Computed properties of ScPdIn2 (Cmcm)

The starting structure is a calculated one from the Alexandria database (agm002239042).

How was it computed?
r2SCAN: meta-GGA DFT (our DFT code), gave the structure
HSE06: hybrid DFT (our DFT code), at the r2SCAN geometry
PBEsol: plane-wave DFT (our DFT code), relaxed for itself
MACE-MPA-0: machine-learned potential, relaxed for itself

Computing times, on virtual CPUs of a shared Intel Xeon server
Method | k-points | One run
r2SCAN (our DFT code) | 10×10×6 | 2.6 min on 1 CPU
r2SCAN (GPAW) | 10×10×6 | not given
PBEsol (our DFT code) | 10×10×6 | 2.7 min on 1 CPU
r2SCAN+D3(BJ)-ATM (our DFT code) | 10×10×6 | 1.7 min on 1 CPU
HSE06 (our DFT code) | 10×10×6 | 51 s on 16 CPUs
HSE12s (our DFT code) | 10×10×6 | 63 s on 16 CPUs
MACE-MPA-0 | n/a | under 1 s on 1 CPU
PBEsol+DMFT (w2dynamics) | 8×8×6 | not given
One run is the wall time to compute the 8-atom cell from scratch, at fixed geometry with those k-points, plus any analysis of its bands, orbitals and charges, which differs between methods. DMFT's k-points and times are for primitive cells, which can have fewer atoms, and one run covers its bands and all the iterations of its loop.

HSE06 tends to make a metal's bands too wide and its moments too large, so a GGA is often nearer to measurement. The density of states is a broadened average over interpolated bands, and can be 20% or more from the value at the Fermi level itself.

What does the calculation predict?
Property | r2SCAN | HSE06 | PBEsol | MACE-MPA-0
Formation energy (eV/atom) | −0.647 | n/a | −0.597 | −0.536
Volume per atom (Å³) | 20.54 | n/a | 20.07 | 20.94
Bulk modulus (GPa) | n/a | n/a | 100 | 85
Density of states at E_F (states/eV per atom) | 0.40 | 0.33 | 0.42 | n/a
Shear modulus (GPa) | n/a | n/a | 36 | 23
Debye temperature from elasticity (K) | n/a | n/a | 262 | 212
Highest phonon at Γ (cm⁻¹) | n/a | n/a | 198 | 174

It has no band gap in r2SCAN. It has none in HSE06 or HSE12s either. Dynamical mean-field theory (PBEsol+DMFT in w2dynamics; U = 5.1 eV and J = 0.7 eV on Pd d) describes the paramagnet at 600 K. Such results depend on U and J. The paramagnet is a Fermi liquid. It has a mass enhancement of 1.0 and no large unscreened d moment.

What is known of its stability?
At 0 K, PBEsol finds no imaginary vibration at the zone centre.

Where are the atoms?
data_ScPdIn2
_symmetry_space_group_name_H-M 'Cmcm'
_symmetry_Int_Tables_number 63
_cell_length_a 4.375
_cell_length_b 10.28
_cell_length_c 7.308
_cell_angle_alpha 90
_cell_angle_beta 90
_cell_angle_gamma 90
loop_
_atom_site_label
_atom_site_fract_x
_atom_site_fract_y
_atom_site_fract_z
Sc1 0 0.0731 0.75
Pd1 0 0.2058 0.25
In1 0 0.6363 0.0454